Crystal record: Sn3ZnO4 (Amm2)

The starting structure is that of SnO (P4/nmm), with 1/4 of the Sn replaced by Zn in one ordered arrangement.

Method
Structure relaxed by PBE+D3(BJ) in the program VASP. Also run on that structure: rSCAN (VASP).

Computing times, on virtual CPUs of a shared server
Method | k-points | One run
PBE+D3(BJ) (VASP) | 9×6×6 | 3.1 min on 2 CPUs
rSCAN (VASP) | 9×6×6 | 10 min on 4 CPUs
One run is the wall time to compute the 8-atom cell from scratch, at fixed geometry with those k-points, plus any analysis of its bands, orbitals and charges, which differs between methods.

Structure
The crystal is orthorhombic (Amm2). Its primitive cell in extended XYZ format, in Å:
8
Lattice="3.9696 0 0 0 3.7273 4.7106 0 -3.7273 4.7106" pbc="T T T"
O 1.985 0 2.098
O 0 1.795 2.339
O 1.985 0 7.059
O 0 -1.795 2.339
Zn 0 0 6.544
Sn 1.985 1.787 3.42
Sn 1.985 -1.787 3.42
Sn 0 0 1.044

Zn has 4 O at 2.00 to 2.05 Å; Sn has 4 O at 2.21 to 2.26 Å.

Properties
Property | Method and value
Band gap (eV) | PBE+D3(BJ) gives 0.75, rSCAN gives 0.96
Formation energy (eV/atom) | PBE+D3(BJ) gives −1.267
Volume per atom (Å³) | PBE+D3(BJ) gives 17.42
Harmonic-mean electron mass (m_e) | PBE+D3(BJ) gives 0.379
Harmonic-mean hole mass (m_e) | PBE+D3(BJ) gives 0.78

In PBE+D3(BJ) the gap is indirect; the valence edge is mainly Sn s and O p.